Trigonal MgBeZn4S6 from first principles

This crystal was derived from MgBeZn4Se6 (P3m1; itself made from ZnSe by substitution) by replacing Se by S.

How was it computed?
Structure relaxed by r2SCAN in our DFT code. Also run on that structure: the hybrid HSE06 (VASP).

Computing times, on virtual CPUs of a shared AMD EPYC server
Method | k-points | One run
r2SCAN (our DFT code) | 7×7×1 | 41 s on 1 CPU
LAK (VASP) | 7×7×1 | not given
MS0 (VASP) | 7×7×1 | not given
revM06 (VASP) | 4×4×1 | not given
HSE06 (VASP) | 4×4×1 | not given
One run is the wall time to compute the 12-atom cell from scratch, at fixed geometry with those k-points, plus any analysis of its bands, orbitals and charges, which differs between methods.

The formation energy's elemental references include the S8 molecule. For the thermal conductivity, force constants were fitted to randomly displaced supercells, with k-meshes of their own, for the phonons' Boltzmann equation with three-phonon, four-phonon and isotope scattering. The crystal is perfect, ordered and at its 0 K volume, and conduction and scattering by electrons are left out. With r2SCAN or PBEsol, half of about 90 measured crystals came within a fifth and nine in ten within a factor of 2, not counting the softest and most anharmonic, for which no value is given. A random alloy can conduct several times less than an ordered one, and tens of times less if its masses differ widely. A learned potential lacks long-range dipole forces, and is typically 10 to 25% from DFT.

Where are the atoms?
The crystal is trigonal (P3m1). Its primitive cell in extended XYZ format, in Å:
12
Lattice="3.7814 0 0 -1.8907 3.2748 0 0 0 18.6169" pbc="T T T"
Be 0 0 18.487
Mg 0 2.183 2.953
Zn 1.891 1.092 6.224
Zn 0 0 9.351
Zn 0 2.183 12.478
Zn 1.891 1.092 15.605
S 0 2.183 0.495
S 1.891 1.092 3.901
S 0 0 7.027
S 0 2.183 10.154
S 1.891 1.092 13.281
S 0 0 16.401

What is known of its stability?
At 0 K, r2SCAN finds no imaginary vibration at the zone centre.

What does the calculation predict?
Property | Method and value
Band gap (eV) | r2SCAN gives 3.04, HSE06 gives 3.70
Formation energy (eV/atom) | r2SCAN gives −1.109
Volume per atom (Å³) | r2SCAN gives 19.21
Mean lattice thermal conductivity at 300 K (W/(m K)) | r2SCAN gives 11.5

In r2SCAN the gap is direct; the valence edge is mainly S p; the conduction edge is mainly Zn s and S s. revM06 typically makes a semiconductor's gap 1.3 eV too wide. The hybrid revM06 in the program VASP disagrees on the band gap, giving 5.29 eV.